Relaxed structures: MoSTe

A uniaxial stress strained MoSTe along [1-100]. Positive strain is tensile. Indices refer to the conventional cell of the ordered crystal (R3m). The atoms and the rest of the lattice relaxed, so that the only stress is the imposed one.

MoSTe (R3m), relaxed in optB86b-vdW (VASP):
{"group": "R3m", "cell": {"a": 3.349, "c": 19.47}, "sites": [["Mo", "3a", 0, 0, 0.0078], ["S", "3a", 0, 0, 0.7501], ["Te", "3a", 0, 0, 0.5761]]}

MoSTe (R3m), relaxed in optB88-vdW (SIESTA):
{"group": "R3m", "cell": {"a": 3.406, "c": 19.644}, "sites": [["Mo", "3a", 0, 0, 0.008], ["S", "3a", 0, 0, 0.7498], ["Te", "3a", 0, 0, 0.5762]]}

MoSTe (R3m), -1% uniaxial strain along [1-100], relaxed in r2SCAN+D3(BJ) (our DFT code):
{"group": "Cm", "cell": {"a": 5.744, "b": 3.358, "c": 6.802, "beta": 106.53}, "sites": [["Mo", "2a", 0.0083, 0, 0.0229], ["S", "2a", 0.2498, 0.5, 0.2476], ["Te", "2a", 0.076, 0.5, 0.7315]]}

MoSTe (R3m), -1% uniaxial strain along [1-100], relaxed in rVV10 (our DFT code):
{"group": "Cm", "cell": {"a": 5.844, "b": 3.417, "c": 6.855, "beta": 106.69}, "sites": [["Mo", "2a", 0.4915, 0.5, 0.9763], ["S", "2a", 0.2496, 0, 0.7507], ["Te", "2a", 0.4249, 0, 0.271]]}

MoSTe (R3m), +1% uniaxial strain along [1-100], relaxed in r2SCAN+D3(BJ) (our DFT code):
{"group": "Cm", "cell": {"a": 5.86, "b": 3.343, "c": 6.774, "beta": 106.6}, "sites": [["Mo", "2a", 0.0071, 0, 0.0229], ["S", "2a", 0.2486, 0.5, 0.2473], ["Te", "2a", 0.0783, 0.5, 0.7318]]}

MoSTe (R3m), +1% uniaxial strain along [1-100], relaxed in rVV10 (our DFT code):
{"group": "Cm", "cell": {"a": 5.962, "b": 3.4, "c": 6.821, "beta": 106.75}, "sites": [["Mo", "2a", 0.0073, 0, 0.0237], ["S", "2a", 0.2491, 0.5, 0.2492], ["Te", "2a", 0.0776, 0.5, 0.7291]]}

MoSTe (R3m), +2% uniaxial strain along [1-100], relaxed in r2SCAN+D3(BJ) (our DFT code):
{"group": "Cm", "cell": {"a": 5.918, "b": 3.336, "c": 6.759, "beta": 106.66}, "sites": [["Mo", "2a", 0.0065, 0, 0.0229], ["S", "2a", 0.2482, 0.5, 0.2472], ["Te", "2a", 0.0793, 0.5, 0.7319]]}

MoSTe (R3m), +2% uniaxial strain along [1-100], relaxed in rVV10 (our DFT code):
{"group": "Cm", "cell": {"a": 6.021, "b": 3.393, "c": 6.806, "beta": 106.81}, "sites": [["Mo", "2a", 0.0067, 0, 0.0237], ["S", "2a", 0.2487, 0.5, 0.2491], ["Te", "2a", 0.0786, 0.5, 0.7291]]}

MoSTe (R3m), +2% uniaxial strain along [1-100], relaxed in optB86b-vdW (VASP):
{"group": "Cm", "cell": {"a": 5.917, "b": 3.335, "c": 6.741, "beta": 106.69}, "sites": [["Mo", "2a", 0.0066, 0, 0.0236], ["S", "2a", 0.2491, 0.5, 0.2501], ["Te", "2a", 0.0783, 0.5, 0.7284]]}

MoSTe (R3m), +2% uniaxial strain along [1-100], relaxed in optB88-vdW (SIESTA):
{"group": "Cm", "cell": {"a": 6.018, "b": 3.391, "c": 6.805, "beta": 106.8}, "sites": [["Mo", "2a", 0.0067, 0, 0.024], ["S", "2a", 0.2488, 0.5, 0.2493], ["Te", "2a", 0.0785, 0.5, 0.7287]]}

MoSTe (R3m), +2% uniaxial strain along [1-100], other dimensions held, relaxed in r2SCAN+D3(BJ) (our DFT code):
{"group": "Cm", "cell": {"a": 5.919, "b": 3.35, "c": 6.799, "beta": 106.87}, "sites": [["Mo", "2a", 0.4932, 0.5, 0.9772], ["S", "2a", 0.2511, 0, 0.7542], ["Te", "2a", 0.4217, 0, 0.2666]]}

MoSTe (R3m), +2% uniaxial strain along [1-100], other dimensions held, relaxed in rVV10 (our DFT code):
{"group": "Cm", "cell": {"a": 6.021, "b": 3.408, "c": 6.85, "beta": 107.04}, "sites": [["Mo", "2a", 0.007, 0, 0.0236], ["S", "2a", 0.2496, 0.5, 0.2476], ["Te", "2a", 0.0774, 0.5, 0.7308]]}
